Crystal record: Ta5V5Cu2 (Pmmm)

Ta5V5Cu2 was modelled from Nb5Cu (P4/mmm) by replacing Nb by V, then making a 1 + 1 superlattice of V and Ta (110) planes.

Method
r2SCAN: meta-GGA DFT (our DFT code), gave the structure
HSE06: hybrid DFT (our DFT code), relaxed for itself
PBEsol: plane-wave DFT (our DFT code), relaxed for itself
PET-OMAD-S: machine-learned potential, relaxed for itself

Computing times, on virtual CPUs of a shared AMD EPYC server
Method | k-points | One run
r2SCAN (our DFT code) | 8×8×4 | 2.5 min on 1 CPU
r2SCAN (GPAW) | 8×8×4 | not given
PBEsol (our DFT code) | 8×8×4 | 99 s on 1 CPU
r2SCAN+SOC (our DFT code) | 8×8×4 | 2.2 min on 4 CPUs
HSE06 (our DFT code) | 8×8×4 | 1.8 min on 8 CPUs
PET-OMAD-S | n/a | under 1 s on 1 CPU
One run is the wall time to compute the 12-atom cell from scratch, at fixed geometry with those k-points, plus any analysis of its bands, orbitals and charges, which differs between methods.

HSE06 tends to make a metal's bands too wide and its moments too large, so a GGA is often nearer to measurement. The density of states is a broadened average over interpolated bands, and can be 20% or more from the value at the Fermi level itself.

Structure
The crystal is orthorhombic (Pmmm). Its primitive cell in extended XYZ format, in Å:
12
Lattice="0 4.5269 0 0 0 4.4218 9.0929 0 0" pbc="T T T"
Cu 4.546 2.263 0
Cu 4.546 0 2.211
Ta 0 0 0
Ta 5.986 0 0
Ta 3.107 0 0
Ta 7.514 2.263 0
Ta 1.579 2.263 0
V 0 2.263 2.211
V 6.04 2.263 2.211
V 3.053 2.263 2.211
V 7.512 0 2.211
V 1.581 0 2.211

Stability
At 0 K, PBEsol finds it unstable, with imaginary vibration at the zone centre (down to 44i cm⁻¹). In r2SCAN it is unstable against its elements.

Properties
Property | r2SCAN | HSE06 | PBEsol | PET-OMAD-S
Formation energy (eV/atom) | 0.134 | 0.168 | 0.130 | 0.130
Volume per atom (Å³) | 15.17 | 15.18 | 14.87 | 14.89
Bulk modulus (GPa) | n/a | n/a | 193 | 170
Density of states within 0.4 eV of E_F (states/eV per atom) | 1.18 | 0.92 | 1.20 | n/a
Shear modulus (GPa) | n/a | n/a | 52 | 37
Debye temperature from elasticity (K) | n/a | n/a | 284 | 242

It has no band gap in r2SCAN, and the states at the Fermi level are mainly V d and Ta d. It has none in HSE06 either.